Relaxed structures: Hg2SnSiP4

In Hg2SnSiP4, one P atom in 16 was replaced by As or Te. All runs used one cell of 32 atoms, in which the atoms and the lattice relaxed.

Hg2SnSiP4 (I-4), relaxed in r2SCANh:
{"group": "I-4", "cell": {"a": 5.766, "c": 11.098}, "sites": [["Hg", "2a", 0, 0, 0], ["Hg", "2d", 0, 0.5, 0.75], ["P", "8g", 0.2249, 0.2707, 0.3664], ["Si", "2c", 0, 0.5, 0.25], ["Sn", "2b", 0, 0, 0.5]]}

As substituting for P in Hg2SnSiP4 (I-4), 1 in 16, relaxed in r2SCAN:
32
Lattice="5.8007 -5.7951 0.0027 -5.8054 -5.7998 -0.0076 -0.0123 -5.8022 -11.1351" pbc="T T T"
Sn -2.924 -14.482 -11.122
Hg 0.002 -5.803 -11.107
P 1.311 -13.19 -9.672
P -1.342 -9.996 -9.651
P 4.462 -9.991 -9.642
P 1.32 -7.389 -9.614
Si -0.008 -14.484 -8.371
Hg 2.88 -11.601 -8.381
Si -0.023 -8.695 -8.35
Hg -2.916 -11.575 -8.344
P -1.307 -13.156 -7.08
P -4.521 -10.012 -7.068
P 1.275 -10.043 -7.078
P -1.335 -7.366 -7.073
Hg 2.958 -8.781 -5.658
Sn -0.011 -11.601 -5.563
Hg -2.918 -8.694 -5.578
Sn -0.023 -5.798 -5.59
P -1.589 -10.289 -4.087
As 1.582 -7.162 -4.082
P -4.236 -7.102 -4.079
P -1.571 -4.502 -4.075
Si -2.91 -5.799 -2.786
Hg -0.006 -2.901 -2.786
Hg -0.067 -8.748 -2.733
Si 2.926 -5.773 -2.746
P 1.597 -10.273 -1.479
P -1.609 -7.115 -1.48
P 4.227 -7.112 -1.47
P 1.604 -4.449 -1.477
Sn 2.904 -8.69 -0.008
Hg -0.003 -5.781 -0.011

As substituting for P in Hg2SnSiP4 (I-4), 1 in 16, relaxed in PBEsol:
32
Lattice="5.7588 -5.7531 0.0025 -5.7645 -5.7588 -0.0077 -0.0127 -5.761 -11.1196" pbc="T T T"
Sn -2.904 -14.377 -11.106
Hg 0.003 -5.762 -11.091
P 1.302 -13.075 -9.659
P -1.335 -9.944 -9.636
P 4.429 -9.939 -9.628
P 1.312 -7.315 -9.598
Si -0.009 -14.38 -8.361
Hg 2.857 -11.516 -8.37
Hg -2.896 -11.491 -8.332
Si -0.025 -8.631 -8.338
P -1.318 -13.06 -7.074
P 1.282 -9.974 -7.07
P -4.47 -9.941 -7.058
P -1.347 -7.311 -7.065
Hg 2.94 -8.724 -5.654
Sn -0.013 -11.519 -5.555
Hg -2.899 -8.631 -5.571
Sn -0.02 -5.759 -5.582
P -1.58 -10.196 -4.083
P -4.208 -7.072 -4.072
As 1.572 -7.137 -4.074
P -1.556 -4.452 -4.067
Si -2.89 -5.758 -2.784
Hg -0.007 -2.879 -2.781
Hg -0.072 -8.689 -2.725
Si 2.904 -5.73 -2.742
P 1.565 -10.199 -1.478
P -1.578 -7.064 -1.477
P 4.217 -7.06 -1.47
P 1.572 -4.415 -1.476
Sn 2.883 -8.626 -0.009
Hg -0.003 -5.738 -0.01

As substituting for P in Hg2SnSiP4 (I-4), 1 in 16, relaxed in r2SCANh:
32
Lattice="5.7799 -5.7746 0.0028 -5.7847 -5.7794 -0.0075 -0.0123 -5.7815 -11.128" pbc="T T T"
Sn -2.913 -14.431 -11.115
Hg 0.001 -5.783 -11.1
P 1.308 -13.143 -9.668
P -1.34 -9.961 -9.647
P 4.444 -9.956 -9.638
P 1.318 -7.363 -9.611
Si -0.008 -14.433 -8.365
Hg 2.87 -11.561 -8.376
Hg -2.905 -11.536 -8.338
Si -0.022 -8.665 -8.346
P -1.302 -13.108 -7.072
P -4.504 -9.979 -7.061
P 1.271 -10.009 -7.07
P -1.33 -7.339 -7.067
Hg 2.942 -8.745 -5.65
Sn -0.011 -11.559 -5.56
Hg -2.907 -8.664 -5.573
Sn -0.024 -5.776 -5.588
P -1.58 -10.253 -4.086
P -4.224 -7.077 -4.079
As 1.572 -7.133 -4.081
P -1.565 -4.485 -4.075
Si -2.9 -5.779 -2.785
Hg -0.006 -2.891 -2.784
Hg -0.064 -8.716 -2.732
Si 2.916 -5.752 -2.745
P 1.591 -10.235 -1.475
P -1.603 -7.093 -1.477
P 4.212 -7.09 -1.467
P 1.598 -4.432 -1.474
Sn 2.893 -8.66 -0.008
Hg -0.004 -5.762 -0.011

As substituting for P in Hg2SnSiP4 (I-4), 1 in 16, relaxed in HSE06:
32
Lattice="5.7874 -5.7819 0.0028 -5.792 -5.7865 -0.0076 -0.0122 -5.7888 -11.1525" pbc="T T T"
Sn -2.916 -14.449 -11.14
Hg 0.001 -5.79 -11.125
P 1.312 -13.16 -9.69
P -1.342 -9.974 -9.669
P 4.449 -9.968 -9.66
P 1.321 -7.373 -9.634
Si -0.007 -14.452 -8.383
Hg -2.908 -11.552 -8.357
Hg 2.873 -11.575 -8.393
Si -0.021 -8.676 -8.364
P -1.302 -13.124 -7.087
P -4.51 -9.993 -7.077
P 1.274 -10.023 -7.085
P -1.331 -7.348 -7.082
Hg 2.943 -8.75 -5.659
Sn -0.01 -11.574 -5.573
Hg -2.911 -8.676 -5.585
Sn -0.027 -5.781 -5.602
P -1.579 -10.267 -4.096
P -4.23 -7.086 -4.089
As 1.572 -7.139 -4.09
P -1.567 -4.49 -4.086
Si -2.903 -5.786 -2.791
Hg -0.005 -2.895 -2.791
Hg -0.062 -8.726 -2.741
Si 2.921 -5.758 -2.749
P 1.594 -10.247 -1.478
P -1.606 -7.104 -1.48
P 4.217 -7.101 -1.469
P 1.601 -4.436 -1.475
Sn 2.897 -8.671 -0.007
Hg -0.004 -5.77 -0.011

Te substituting for P in Hg2SnSiP4 (I-4), 1 in 16, relaxed in r2SCAN:
32
Lattice="5.8296 -5.8193 0.0043 -5.8794 -5.8691 -0.0535 -0.0807 -5.8918 -11.2505" pbc="T T T"
Sn -3.051 -14.631 -11.247
Hg -0.051 -5.9 -11.168
P 1.209 -13.316 -9.827
P -1.426 -10.103 -9.773
P 4.439 -10.075 -9.728
P 1.278 -7.463 -9.674
Hg 2.806 -11.74 -8.572
Si -0.093 -14.619 -8.516
Hg -3.004 -11.704 -8.464
Si -0.102 -8.795 -8.472
P -1.394 -13.298 -7.202
P 1.172 -10.192 -7.214
P -4.617 -10.11 -7.207
P -1.456 -7.488 -7.208
Hg 3.013 -9.085 -5.941
Sn -0.203 -5.799 -5.796
Hg -3.041 -8.794 -5.668
Sn -0.09 -11.739 -5.642
P -1.655 -10.361 -4.168
P -4.3 -7.173 -4.148
Te 1.577 -7.221 -4.142
P -1.615 -4.534 -4.106
Si -2.971 -5.872 -2.852
Hg -0.007 -2.917 -2.835
Si 3.024 -5.716 -2.663
Hg -0.224 -8.985 -2.589
P 1.599 -10.373 -1.482
P -1.655 -7.165 -1.507
P 4.282 -7.134 -1.453
P 1.612 -4.445 -1.461
Sn 2.902 -8.732 -0.025
Hg -0.045 -5.806 -0.046

Te substituting for P in Hg2SnSiP4 (I-4), 1 in 16, relaxed in PBEsol:
32
Lattice="5.7809 -5.7725 0.0054 -5.83 -5.8217 -0.0505 -0.0782 -5.8405 -11.2386" pbc="T T T"
Sn -3.02 -14.51 -11.231
Hg -0.045 -5.845 -11.165
P 1.203 -13.183 -9.81
P -1.414 -10.042 -9.759
P 4.402 -10.017 -9.716
P 1.27 -7.378 -9.663
Hg 2.784 -11.635 -8.55
Si -0.092 -14.5 -8.504
Hg -2.979 -11.61 -8.454
Si -0.099 -8.721 -8.462
P -1.403 -13.189 -7.192
P 1.183 -10.111 -7.205
P -4.554 -10.026 -7.199
P -1.468 -7.426 -7.202
Hg 2.985 -9.001 -5.907
Sn -0.204 -5.745 -5.795
Hg -3.014 -8.72 -5.659
Sn -0.088 -11.648 -5.636
P -1.643 -10.26 -4.168
Te 1.564 -7.179 -4.137
P -4.266 -7.137 -4.139
P -1.595 -4.477 -4.092
Si -2.944 -5.826 -2.844
Hg -0.007 -2.892 -2.824
Si 3 -5.667 -2.658
Hg -0.215 -8.902 -2.611
P 1.565 -10.287 -1.48
P -1.618 -7.109 -1.503
P 1.574 -4.407 -1.458
P 4.268 -7.08 -1.45
Sn 2.877 -8.663 -0.021
Hg -0.042 -5.762 -0.042

Te substituting for P in Hg2SnSiP4 (I-4), 1 in 16, relaxed in HSE06:
32
Lattice="5.8238 -5.8168 0.007 -5.8522 -5.8451 -0.039 -0.0584 -5.8617 -11.268" pbc="T T T"
Sn -3.001 -14.577 -11.253
Hg -0.025 -5.866 -11.186
P 1.248 -13.277 -9.835
P -1.399 -10.071 -9.787
P 4.446 -10.049 -9.748
P 1.299 -7.44 -9.7
Hg 2.83 -11.703 -8.556
Si -0.056 -14.575 -8.516
Hg -2.967 -11.663 -8.461
Si -0.074 -8.767 -8.481
P -1.354 -13.252 -7.197
P 1.203 -10.156 -7.212
P -4.578 -10.07 -7.207
P -1.427 -7.46 -7.212
Hg 3.026 -9.034 -5.915
Sn -0.19 -5.767 -5.802
Hg -3.001 -8.76 -5.659
Sn -0.055 -11.7 -5.643
P -1.625 -10.34 -4.169
P -4.28 -7.148 -4.151
Te 1.577 -7.192 -4.142
P -1.599 -4.518 -4.107
Si -2.953 -5.849 -2.845
Hg 0 -2.902 -2.824
Si 3.03 -5.707 -2.663
Hg -0.203 -8.953 -2.593
P 1.608 -10.347 -1.476
P -1.641 -7.146 -1.501
P 1.613 -4.435 -1.462
P 4.278 -7.132 -1.448
Sn 2.911 -8.724 -0.015
Hg -0.025 -5.798 -0.033
